Relaxed structures: DyPdBi

In DyPdBi, one Bi atom in 8 was replaced by Si, Sn or Pb. All runs used one cell of 24 atoms, in which the atoms and the lattice relaxed.

DyPdBi (F-43m), spin-polarized, relaxed in PBEsol:
{"group": "F-43m", "cell": {"a": 6.648}, "sites": [["Bi", "4b", 0, 0, 0.5], ["Dy", "4a", 0, 0, 0], ["Pd", "4d", 0.25, 0.25, 0.75]]}

DyPdBi (F-43m), spin-polarized, relaxed in r2SCAN:
{"group": "F-43m", "cell": {"a": 6.708}, "sites": [["Bi", "4b", 0, 0, 0.5], ["Dy", "4a", 0, 0, 0], ["Pd", "4d", 0.25, 0.25, 0.75]]}

Pb substituting for Bi in DyPdBi (F-43m), 1 in 8, spin-polarized, relaxed in PBEsol:
{"group": "F-43m", "cell": {"a": 13.301}, "sites": [["Bi", "4c", 0.25, 0.25, 0.25], ["Bi", "24f", 0, 0, 0.2499], ["Dy", "4a", 0, 0, 0], ["Dy", "4b", 0, 0, 0.5], ["Dy", "24g", 0.0007, 0.25, 0.25], ["Pb", "4d", 0.25, 0.25, 0.75], ["Pd", "16e", 0.1246, 0.1246, 0.1246], ["Pd", "16e", 0.1255, 0.1255, 0.6255]]}
